Relaxed structures: Pt9CuZn2

The amount of Au in Pt9CuZn2 was varied, by putting it in place of one Zn atom in cells of 48 and 24 atoms. In each cell the atoms and the lattice relaxed.

Au substituting for Zn in Pt9CuZn2 (P4/mmm), 12.5% Au, relaxed in r2SCAN:
{"group": "I4mm", "cell": {"a": 7.781, "c": 23.374}, "sites": [["Au", "2a", 0, 0, 0.416], ["Cu", "2a", 0, 0, 0.2504], ["Cu", "2a", 0, 0, 0.7494], ["Cu", "4b", 0, 0.5, 0.2496], ["Pt", "8c", 0.2457, 0.2457, 0.9163], ["Pt", "8c", 0.2494, 0.2494, 0.0842], ["Pt", "8c", 0.2495, 0.2495, 0.7495], ["Pt", "8d", 0, 0.2488, 0.0008], ["Pt", "8d", 0, 0.249, 0.8318], ["Pt", "8d", 0, 0.2499, 0.6672], ["Pt", "8d", 0, 0.2501, 0.1676], ["Pt", "8d", 0, 0.2537, 0.5013], ["Pt", "8d", 0, 0.2539, 0.3313], ["Zn", "2a", 0, 0, 0.0848], ["Zn", "2a", 0, 0, 0.5836], ["Zn", "2a", 0, 0, 0.9159], ["Zn", "4b", 0, 0.5, 0.0843], ["Zn", "4b", 0, 0.5, 0.4161]]}

Au substituting for Zn in Pt9CuZn2 (P4/mmm), 12.5% Au, relaxed in PBEsol:
{"group": "I4mm", "cell": {"a": 7.739, "c": 23.251}, "sites": [["Au", "2a", 0, 0, 0.416], ["Cu", "2a", 0, 0, 0.2503], ["Cu", "2a", 0, 0, 0.7494], ["Cu", "4b", 0, 0.5, 0.2496], ["Pt", "8c", 0.246, 0.246, 0.9163], ["Pt", "8c", 0.2494, 0.2494, 0.0842], ["Pt", "8c", 0.2495, 0.2495, 0.7495], ["Pt", "8d", 0, 0.2489, 0.0008], ["Pt", "8d", 0, 0.249, 0.8318], ["Pt", "8d", 0, 0.2499, 0.6673], ["Pt", "8d", 0, 0.2501, 0.1677], ["Pt", "8d", 0, 0.2533, 0.5011], ["Pt", "8d", 0, 0.2536, 0.3314], ["Zn", "2a", 0, 0, 0.0847], ["Zn", "2a", 0, 0, 0.5837], ["Zn", "2a", 0, 0, 0.916], ["Zn", "4b", 0, 0.5, 0.0843], ["Zn", "4b", 0, 0.5, 0.4161]]}

Au substituting for Zn in Pt9CuZn2 (P4/mmm), 12.5% Au, relaxed in HSE06:
{"group": "I4mm", "cell": {"a": 7.773, "c": 23.334}, "sites": [["Au", "2a", 0, 0, 0.416], ["Cu", "2a", 0, 0, 0.2505], ["Cu", "2a", 0, 0, 0.7493], ["Cu", "4b", 0, 0.5, 0.2496], ["Pt", "8c", 0.2458, 0.2458, 0.9162], ["Pt", "8c", 0.2493, 0.2493, 0.0843], ["Pt", "8c", 0.2495, 0.2495, 0.7495], ["Pt", "8d", 0, 0.2487, 0.0007], ["Pt", "8d", 0, 0.2489, 0.8318], ["Pt", "8d", 0, 0.2499, 0.6672], ["Pt", "8d", 0, 0.2501, 0.1676], ["Pt", "8d", 0, 0.2537, 0.5012], ["Pt", "8d", 0, 0.2539, 0.3314], ["Zn", "2a", 0, 0, 0.0848], ["Zn", "2a", 0, 0, 0.5835], ["Zn", "2a", 0, 0, 0.916], ["Zn", "4b", 0, 0.5, 0.0842], ["Zn", "4b", 0, 0.5, 0.4161]]}

Au substituting for Zn in Pt9CuZn2 (P4/mmm), 25% Au, relaxed in r2SCAN:
{"group": "I4mm", "cell": {"a": 5.525, "c": 23.342}, "sites": [["Au", "2a", 0, 0, 0.1659], ["Cu", "2a", 0, 0, 0.4993], ["Cu", "2a", 0, 0, 0.9997], ["Pt", "4b", 0, 0.5, 0.1664], ["Pt", "4b", 0, 0.5, 0.3348], ["Pt", "4b", 0, 0.5, 0.4988], ["Pt", "8c", 0.2471, 0.2471, 0.5805], ["Pt", "8c", 0.2476, 0.2476, 0.7521], ["Pt", "8c", 0.25, 0.25, 0.4174], ["Zn", "2a", 0, 0, 0.3343], ["Zn", "2a", 0, 0, 0.6662], ["Zn", "2a", 0, 0, 0.8346]]}

Au substituting for Zn in Pt9CuZn2 (P4/mmm), 25% Au, relaxed in PBEsol:
{"group": "I4mm", "cell": {"a": 5.494, "c": 23.209}, "sites": [["Au", "2a", 0, 0, 0.1659], ["Cu", "2a", 0, 0, 0.4993], ["Cu", "2a", 0, 0, 0.9997], ["Pt", "4b", 0, 0.5, 0.1663], ["Pt", "4b", 0, 0.5, 0.3347], ["Pt", "4b", 0, 0.5, 0.4989], ["Pt", "8c", 0.2474, 0.2474, 0.5806], ["Pt", "8c", 0.2478, 0.2478, 0.7519], ["Pt", "8c", 0.25, 0.25, 0.9175], ["Zn", "2a", 0, 0, 0.3344], ["Zn", "2a", 0, 0, 0.6662], ["Zn", "2a", 0, 0, 0.8346]]}

Au substituting for Zn in Pt9CuZn2 (P4/mmm), 25% Au, relaxed in HSE06:
{"group": "I4mm", "cell": {"a": 5.52, "c": 23.287}, "sites": [["Au", "2a", 0, 0, 0.1658], ["Cu", "2a", 0, 0, 0.4993], ["Cu", "2a", 0, 0, 0.9998], ["Pt", "4b", 0, 0.5, 0.1664], ["Pt", "4b", 0, 0.5, 0.3349], ["Pt", "4b", 0, 0.5, 0.4988], ["Pt", "8c", 0.2472, 0.2472, 0.5806], ["Pt", "8c", 0.2477, 0.2477, 0.7521], ["Pt", "8c", 0.25, 0.25, 0.4174], ["Zn", "2a", 0, 0, 0.3342], ["Zn", "2a", 0, 0, 0.6663], ["Zn", "2a", 0, 0, 0.8345]]}
